Relaxed structures: Ta2WN3

Biaxial strain was applied to Ta2WN3 in the (0001) plane. Positive strain is tensile. The atoms and the rest of the lattice relaxed, so that the only stress is the imposed one.

Ta2WN3 (P3), relaxed in PBEsol (VASP):
{"group": "P3", "cell": {"a": 5.158, "c": 5.774}, "sites": [["N", "3d", 0.3877, 0.0015, 0.9977], ["N", "3d", 0.3937, 0.0014, 0.5024], ["Ta", "1a", 0, 0, 0.5017], ["Ta", "1b", "1/3", "2/3", 0.2497], ["Ta", "1b", "1/3", "2/3", 0.7507], ["Ta", "1c", "2/3", "1/3", 0.2496], ["W", "1a", 0, 0, 0.9983], ["W", "1c", "2/3", "1/3", 0.7495]]}

Ta2WN3 (P3), -1.5% biaxial strain in the (0001) plane, relaxed in r2SCAN (VASP):
{"group": "P3", "cell": {"a": 5.11, "c": 5.854}, "sites": [["N", "3d", 0.3886, 0.0012, 0.9978], ["N", "3d", 0.394, 0.0009, 0.5024], ["Ta", "1a", 0, 0, 0.5022], ["Ta", "1b", "1/3", "2/3", 0.2497], ["Ta", "1b", "1/3", "2/3", 0.7508], ["Ta", "1c", "2/3", "1/3", 0.2498], ["W", "1a", 0, 0, 0.9979], ["W", "1c", "2/3", "1/3", 0.7491]]}

Ta2WN3 (P3), -1.5% biaxial strain in the (0001) plane, relaxed in PBEsol (VASP):
{"group": "P3", "cell": {"a": 5.081, "c": 5.832}, "sites": [["N", "3d", 0.3901, 0.0016, 0.9977], ["N", "3d", 0.3962, 0.0014, 0.5025], ["Ta", "1a", 0, 0, 0.5019], ["Ta", "1b", "1/3", "2/3", 0.2497], ["Ta", "1b", "1/3", "2/3", 0.7507], ["Ta", "1c", "2/3", "1/3", 0.2497], ["W", "1a", 0, 0, 0.998], ["W", "1c", "2/3", "1/3", 0.7493]]}

Ta2WN3 (P3), -3% biaxial strain in the (0001) plane, relaxed in r2SCAN (VASP):
{"group": "P3", "cell": {"a": 5.032, "c": 5.921}, "sites": [["N", "3d", 0.391, 0.0014, 0.9978], ["N", "3d", 0.3967, 0.001, 0.5024], ["Ta", "1a", 0, 0, 0.5027], ["Ta", "1b", "1/3", "2/3", 0.2497], ["Ta", "1b", "1/3", "2/3", 0.7508], ["Ta", "1c", "2/3", "1/3", 0.2499], ["W", "1a", 0, 0, 0.9972], ["W", "1c", "2/3", "1/3", 0.749]]}

Ta2WN3 (P3), -3% biaxial strain in the (0001) plane, relaxed in PBEsol (VASP):
{"group": "P3", "cell": {"a": 5.003, "c": 5.9}, "sites": [["N", "3d", 0.3927, 0.0018, 0.9977], ["N", "3d", 0.3991, 0.0015, 0.5025], ["Ta", "1a", 0, 0, 0.5023], ["Ta", "1b", "1/3", "2/3", 0.2498], ["Ta", "1b", "1/3", "2/3", 0.7507], ["Ta", "1c", "2/3", "1/3", 0.2498], ["W", "1a", 0, 0, 0.9975], ["W", "1c", "2/3", "1/3", 0.7492]]}

Ta2WN3 (P3), -4.5% biaxial strain in the (0001) plane, relaxed in r2SCAN (VASP):
{"group": "P3", "cell": {"a": 4.954, "c": 5.997}, "sites": [["N", "3d", 0.3937, 0.0016, 0.9978], ["N", "3d", 0.3998, 0.0012, 0.5025], ["Ta", "1a", 0, 0, 0.5037], ["Ta", "1b", "1/3", "2/3", 0.2498], ["Ta", "1b", "1/3", "2/3", 0.7507], ["Ta", "1c", "2/3", "1/3", 0.25], ["W", "1a", 0, 0, 0.9961], ["W", "1c", "2/3", "1/3", 0.7489]]}

Ta2WN3 (P3), -4.5% biaxial strain in the (0001) plane, relaxed in PBEsol (VASP):
{"group": "P3", "cell": {"a": 4.926, "c": 5.978}, "sites": [["N", "3d", 0.3956, 0.0019, 0.9977], ["N", "3d", 0.4024, 0.0015, 0.5026], ["Ta", "1a", 0, 0, 0.5032], ["Ta", "1b", "1/3", "2/3", 0.2498], ["Ta", "1b", "1/3", "2/3", 0.7506], ["Ta", "1c", "2/3", "1/3", 0.25], ["W", "1a", 0, 0, 0.9965], ["W", "1c", "2/3", "1/3", 0.7491]]}

Ta2WN3 (P3), -4.5% biaxial strain in the (0001) plane, other dimensions held, relaxed in r2SCAN (VASP):
{"group": "P3", "cell": {"a": 4.954, "c": 5.797}, "sites": [["N", "3d", 0.3934, 0.0015, 0.9979], ["N", "3d", 0.399, 0.0011, 0.5023], ["Ta", "1a", 0, 0, 0.5019], ["Ta", "1b", "1/3", "2/3", 0.2497], ["Ta", "1b", "1/3", "2/3", 0.7508], ["Ta", "1c", "2/3", "1/3", 0.2499], ["W", "1a", 0, 0, 0.998], ["W", "1c", "2/3", "1/3", 0.7492]]}

Ta2WN3 (P3), -4.5% biaxial strain in the (0001) plane, other dimensions held, relaxed in PBEsol (VASP):
{"group": "P3", "cell": {"a": 4.926, "c": 5.774}, "sites": [["N", "3d", 0.3949, 0.0018, 0.9978], ["N", "3d", 0.4012, 0.0015, 0.5024], ["Ta", "1a", 0, 0, 0.5015], ["Ta", "1b", "1/3", "2/3", 0.2497], ["Ta", "1b", "1/3", "2/3", 0.7507], ["Ta", "1c", "2/3", "1/3", 0.2498], ["W", "1a", 0, 0, 0.9982], ["W", "1c", "2/3", "1/3", 0.7494]]}
